Relaxed structures: FeAsTe

In FeAsTe, every As atom was replaced by P or Bi. Each began in the structure of FeAsTe, and the atoms and the lattice relaxed within its symmetry.

FeAsTe (P21/c), relaxed in LDA+U (VASP):
{"group": "P2_1/c", "cell": {"a": 6.107, "b": 6.075, "c": 6.137, "beta": 115.21}, "sites": [["As", "4e", 0.1444, 0.6473, 0.3366], ["Fe", "4e", 0.2148, 0.5085, 0.7069], ["Te", "4e", 0.3445, 0.128, 0.6347]]}

FeAsTe (P21/c), relaxed in MS0 (VASP):
{"group": "P2_1/c", "cell": {"a": 6.146, "b": 6.091, "c": 6.184, "beta": 114.48}, "sites": [["As", "4e", 0.1447, 0.6475, 0.3359], ["Fe", "4e", 0.2157, 0.5085, 0.7067], ["Te", "4e", 0.3453, 0.1283, 0.6325]]}

FeAsTe (P21/c), relaxed in LAK (VASP):
{"group": "P2_1/c", "cell": {"a": 6.298, "b": 6.228, "c": 6.317, "beta": 113.92}, "sites": [["As", "4e", 0.1436, 0.6447, 0.3361], ["Fe", "4e", 0.2138, 0.51, 0.7068], ["Te", "4e", 0.3448, 0.1262, 0.6346]]}

FeAsTe (P21/c), relaxed in PBE0 (our DFT code):
{"group": "P2_1/c", "cell": {"a": 6.153, "b": 6.109, "c": 6.178, "beta": 114.49}, "sites": [["As", "4e", 0.1447, 0.6451, 0.3353], ["Fe", "4e", 0.2145, 0.5088, 0.7066], ["Te", "4e", 0.3442, 0.1259, 0.6346]]}

FePTe (P21/c), relaxed in LDA+U (VASP):
{"group": "P2_1/c", "cell": {"a": 5.944, "b": 5.892, "c": 5.942, "beta": 114.25}, "sites": [["Fe", "4e", 0.2053, 0.5161, 0.7036], ["P", "4e", 0.14, 0.6454, 0.337], ["Te", "4e", 0.3425, 0.1252, 0.6394]]}

FePTe (P21/c), relaxed in MS0 (VASP):
{"group": "P2_1/c", "cell": {"a": 5.999, "b": 5.947, "c": 6.007, "beta": 113.5}, "sites": [["Fe", "4e", 0.2072, 0.5155, 0.7034], ["P", "4e", 0.1422, 0.643, 0.3342], ["Te", "4e", 0.3423, 0.1248, 0.6371]]}

FePTe (P21/c), relaxed in LAK (VASP):
{"group": "P2_1/c", "cell": {"a": 6.127, "b": 6.044, "c": 6.112, "beta": 113.03}, "sites": [["Fe", "4e", 0.2039, 0.517, 0.7035], ["P", "4e", 0.1402, 0.6418, 0.3358], ["Te", "4e", 0.3415, 0.1221, 0.64]]}

FePTe (P21/c), relaxed in PBE0 (our DFT code):
{"group": "P2_1/c", "cell": {"a": 5.992, "b": 5.933, "c": 5.985, "beta": 113.62}, "sites": [["Fe", "4e", 0.2053, 0.5159, 0.7033], ["P", "4e", 0.1405, 0.6428, 0.3354], ["Te", "4e", 0.3416, 0.1228, 0.6394]]}

FeBiTe (P21/c), relaxed in LDA+U (VASP):
{"group": "P2_1/c", "cell": {"a": 6.575, "b": 6.47, "c": 6.556, "beta": 116.4}, "sites": [["Bi", "4e", 0.1398, 0.6486, 0.3734], ["Fe", "4e", 0.2868, 0.0092, 0.2921], ["Te", "4e", 0.3524, 0.138, 0.6691]]}

FeBiTe (P21/c), relaxed in MS0 (VASP):
{"group": "P2_1/c", "cell": {"a": 6.603, "b": 6.47, "c": 6.596, "beta": 115.19}, "sites": [["Bi", "4e", 0.1392, 0.6474, 0.3769], ["Fe", "4e", 0.2877, 0.01, 0.2941], ["Te", "4e", 0.3529, 0.1392, 0.6699]]}

FeBiTe (P21/c), relaxed in LAK (VASP):
{"group": "P2_1/c", "cell": {"a": 6.798, "b": 6.654, "c": 6.789, "beta": 114.65}, "sites": [["Bi", "4e", 0.1395, 0.644, 0.3763], ["Fe", "4e", 0.2899, 0.01, 0.2942], ["Te", "4e", 0.353, 0.138, 0.6679]]}

FeBiTe (P21/c), relaxed in PBE0 (our DFT code):
{"group": "P2_1/c", "cell": {"a": 6.605, "b": 6.493, "c": 6.598, "beta": 115.44}, "sites": [["Bi", "4e", 0.14, 0.6454, 0.3761], ["Fe", "4e", 0.2879, 0.0088, 0.2945], ["Te", "4e", 0.3522, 0.1368, 0.6709]]}

FePTe (P21/c), held on the lattice of FeAsTe, relaxed in HSE06 (our DFT code):
{"group": "P2_1/c", "cell": {"a": 6.154, "b": 6.11, "c": 6.18, "beta": 114.49}, "sites": [["Fe", "4e", 0.2033, 0.5163, 0.7033], ["P", "4e", 0.1394, 0.6395, 0.337], ["Te", "4e", 0.3398, 0.1207, 0.641]]}

FePTe (P21/c), held on the lattice of FeAsTe, relaxed in PBEsol (our DFT code):
{"group": "P2_1/c", "cell": {"a": 6.142, "b": 6.036, "c": 6.185, "beta": 114.59}, "sites": [["Fe", "4e", 0.2033, 0.5181, 0.704], ["P", "4e", 0.1372, 0.6486, 0.3406], ["Te", "4e", 0.3439, 0.1252, 0.639]]}

FePTe (P21/c), held on the lattice of FeAsTe, relaxed in r2SCAN (our DFT code):
{"group": "P2_1/c", "cell": {"a": 6.202, "b": 6.102, "c": 6.227, "beta": 114.14}, "sites": [["Fe", "4e", 0.2022, 0.518, 0.7041], ["P", "4e", 0.1369, 0.6438, 0.3397], ["Te", "4e", 0.3427, 0.123, 0.6406]]}

FePTe (P21/c), held on the lattice of FeAsTe, relaxed in LDA+U (VASP):
{"group": "P2_1/c", "cell": {"a": 6.106, "b": 6.076, "c": 6.136, "beta": 115.21}, "sites": [["Fe", "4e", 0.2038, 0.5163, 0.7036], ["P", "4e", 0.1393, 0.6417, 0.3379], ["Te", "4e", 0.3407, 0.1227, 0.6409]]}

FePTe (P21/c), held on the lattice of FeAsTe, relaxed in MS0 (VASP):
{"group": "P2_1/c", "cell": {"a": 6.147, "b": 6.09, "c": 6.185, "beta": 114.48}, "sites": [["Fe", "4e", 0.2057, 0.516, 0.7044], ["P", "4e", 0.1415, 0.6403, 0.3359], ["Te", "4e", 0.3411, 0.1226, 0.6389]]}

FePTe (P21/c), held on the lattice of FeAsTe, relaxed in LAK (VASP):
{"group": "P2_1/c", "cell": {"a": 6.299, "b": 6.227, "c": 6.318, "beta": 113.91}, "sites": [["Fe", "4e", 0.2013, 0.517, 0.7023], ["P", "4e", 0.1387, 0.6379, 0.3372], ["Te", "4e", 0.3395, 0.1192, 0.6413]]}

FePTe (P21/c), held on the lattice of FeAsTe, relaxed in PBE0 (our DFT code):
{"group": "P2_1/c", "cell": {"a": 6.153, "b": 6.109, "c": 6.178, "beta": 114.49}, "sites": [["Fe", "4e", 0.2034, 0.5162, 0.7033], ["P", "4e", 0.1395, 0.6392, 0.3368], ["Te", "4e", 0.3397, 0.1204, 0.641]]}
